Relaxed structures: ZnO

Hydrostatic pressure was applied to ZnO. The atoms and the lattice relaxed at each pressure.

ZnO (P63mc), at 4 GPa, relaxed in LDA (VASP):
{"group": "P6_3mc", "cell": {"a": 3.172, "c": 5.128}, "sites": [["O", "2b", "1/3", "2/3", 0.3793], ["Zn", "2b", "1/3", "2/3", 0.001]]}

ZnO (P63mc), at 8 GPa, relaxed in LDA (VASP):
{"group": "P6_3mc", "cell": {"a": 3.149, "c": 5.095}, "sites": [["O", "2b", "1/3", "2/3", 0.3792], ["Zn", "2b", "1/3", "2/3", 0.0011]]}

ZnO (P63mc), at 12 GPa, relaxed in PBEsol (Quantum ESPRESSO):
{"group": "P6_3mc", "cell": {"a": 3.157, "c": 5.096}, "sites": [["O", "2b", "1/3", "2/3", 0.3796], ["Zn", "2b", "1/3", "2/3", 0.0007]]}

ZnO (P63mc), at 12 GPa, relaxed in LDA (VASP):
{"group": "P6_3mc", "cell": {"a": 3.128, "c": 5.064}, "sites": [["O", "2b", "1/3", "2/3", 0.3791], ["Zn", "2b", "1/3", "2/3", 0.0012]]}
